Relaxed structures: GeSi2

Biaxial strain was applied to GeSi2 in the (001) plane. Positive strain is tensile. The atoms and the rest of the lattice relaxed, so that the only stress is the imposed one.

GeSi2 (I-4m2), relaxed in r2SCAN (VASP):
{"group": "I-4m2", "cell": {"a": 3.896, "c": 16.509}, "sites": [["Ge", "4f", 0, 0.5, 0.5842], ["Si", "2b", 0, 0, 0.5], ["Si", "2c", 0, 0.5, 0.25], ["Si", "4e", 0, 0, 0.1688]]}

GeSi2 (I-4m2), relaxed in SCAN (VASP):
{"group": "I-4m2", "cell": {"a": 3.894, "c": 16.503}, "sites": [["Ge", "4f", 0, 0.5, 0.5843], ["Si", "2b", 0, 0, 0.5], ["Si", "2c", 0, 0.5, 0.25], ["Si", "4e", 0, 0, 0.169]]}

GeSi2 (I-4m2), -1% biaxial strain in the (001) plane, relaxed in r2SCAN (VASP):
{"group": "I-4m2", "cell": {"a": 3.857, "c": 16.629}, "sites": [["Ge", "4f", 0, 0.5, 0.0842], ["Si", "2a", 0, 0, 0], ["Si", "2d", 0, 0.5, 0.75], ["Si", "4e", 0, 0, 0.3312]]}

GeSi2 (I-4m2), -1% biaxial strain in the (001) plane, relaxed in PBEsol (VASP):
{"group": "I-4m2", "cell": {"a": 3.855, "c": 16.618}, "sites": [["Ge", "4f", 0, 0.5, 0.0842], ["Si", "2a", 0, 0, 0], ["Si", "2d", 0, 0.5, 0.75], ["Si", "4e", 0, 0, 0.3312]]}

GeSi2 (I-4m2), -1% biaxial strain in the (001) plane, relaxed in SCAN (VASP):
{"group": "I-4m2", "cell": {"a": 3.855, "c": 16.624}, "sites": [["Ge", "4f", 0, 0.5, 0.0843], ["Si", "2a", 0, 0, 0], ["Si", "2d", 0, 0.5, 0.75], ["Si", "4e", 0, 0, 0.331]]}

GeSi2 (I-4m2), -2% biaxial strain in the (001) plane, relaxed in r2SCAN (VASP):
{"group": "I-4m2", "cell": {"a": 3.818, "c": 16.747}, "sites": [["Ge", "4f", 0, 0.5, 0.0842], ["Si", "2a", 0, 0, 0], ["Si", "2d", 0, 0.5, 0.75], ["Si", "4e", 0, 0, 0.3313]]}

GeSi2 (I-4m2), -2% biaxial strain in the (001) plane, relaxed in PBEsol (VASP):
{"group": "I-4m2", "cell": {"a": 3.816, "c": 16.745}, "sites": [["Ge", "4f", 0, 0.5, 0.5842], ["Si", "2b", 0, 0, 0.5], ["Si", "2c", 0, 0.5, 0.25], ["Si", "4e", 0, 0, 0.1687]]}

GeSi2 (I-4m2), -2% biaxial strain in the (001) plane, relaxed in SCAN (VASP):
{"group": "I-4m2", "cell": {"a": 3.816, "c": 16.745}, "sites": [["Ge", "4f", 0, 0.5, 0.5843], ["Si", "2b", 0, 0, 0.5], ["Si", "2c", 0, 0.5, 0.25], ["Si", "4e", 0, 0, 0.169]]}

GeSi2 (I-4m2), -2% biaxial strain in the (001) plane, relaxed in LDA (SIESTA):
{"group": "I-4m2", "cell": {"a": 3.805, "c": 16.699}, "sites": [["Ge", "4f", 0, 0.5, 0.5842], ["Si", "2b", 0, 0, 0.5], ["Si", "2c", 0, 0.5, 0.25], ["Si", "4e", 0, 0, 0.1689]]}

GeSi2 (I-4m2), -3% biaxial strain in the (001) plane, relaxed in r2SCAN (VASP):
{"group": "I-4m2", "cell": {"a": 3.779, "c": 16.864}, "sites": [["Ge", "4f", 0, 0.5, 0.5841], ["Si", "2b", 0, 0, 0.5], ["Si", "2c", 0, 0.5, 0.25], ["Si", "4e", 0, 0, 0.1687]]}

GeSi2 (I-4m2), -3% biaxial strain in the (001) plane, relaxed in PBEsol (VASP):
{"group": "I-4m2", "cell": {"a": 3.777, "c": 16.87}, "sites": [["Ge", "4f", 0, 0.5, 0.5841], ["Si", "2b", 0, 0, 0.5], ["Si", "2c", 0, 0.5, 0.25], ["Si", "4e", 0, 0, 0.1687]]}

GeSi2 (I-4m2), -3% biaxial strain in the (001) plane, relaxed in SCAN (VASP):
{"group": "I-4m2", "cell": {"a": 3.777, "c": 16.866}, "sites": [["Ge", "4f", 0, 0.5, 0.5843], ["Si", "2b", 0, 0, 0.5], ["Si", "2c", 0, 0.5, 0.25], ["Si", "4e", 0, 0, 0.169]]}

GeSi2 (I-4m2), -3% biaxial strain in the (001) plane, relaxed in LDA (SIESTA):
{"group": "I-4m2", "cell": {"a": 3.767, "c": 16.824}, "sites": [["Ge", "4f", 0, 0.5, 0.5842], ["Si", "2b", 0, 0, 0.5], ["Si", "2c", 0, 0.5, 0.25], ["Si", "4e", 0, 0, 0.1689]]}

GeSi2 (I-4m2), -3% biaxial strain in the (001) plane, other dimensions held, relaxed in r2SCAN (VASP):
{"group": "I-4m2", "cell": {"a": 3.779, "c": 16.51}, "sites": [["Ge", "4f", 0, 0.5, 0.5841], ["Si", "2b", 0, 0, 0.5], ["Si", "2c", 0, 0.5, 0.25], ["Si", "4e", 0, 0, 0.1687]]}

GeSi2 (I-4m2), -3% biaxial strain in the (001) plane, other dimensions held, relaxed in PBEsol (VASP):
{"group": "I-4m2", "cell": {"a": 3.777, "c": 16.49}, "sites": [["Ge", "4f", 0, 0.5, 0.5842], ["Si", "2b", 0, 0, 0.5], ["Si", "2c", 0, 0.5, 0.25], ["Si", "4e", 0, 0, 0.1687]]}

GeSi2 (I-4m2), -3% biaxial strain in the (001) plane, other dimensions held, relaxed in SCAN (VASP):
{"group": "I-4m2", "cell": {"a": 3.777, "c": 16.503}, "sites": [["Ge", "4f", 0, 0.5, 0.5842], ["Si", "2b", 0, 0, 0.5], ["Si", "2c", 0, 0.5, 0.25], ["Si", "4e", 0, 0, 0.169]]}

GeSi2 (I-4m2), -3% biaxial strain in the (001) plane, other dimensions held, relaxed in LDA (SIESTA):
{"group": "I-4m2", "cell": {"a": 3.767, "c": 16.445}, "sites": [["Ge", "4f", 0, 0.5, 0.0842], ["Si", "2a", 0, 0, 0], ["Si", "2d", 0, 0.5, 0.75], ["Si", "4e", 0, 0, 0.3311]]}
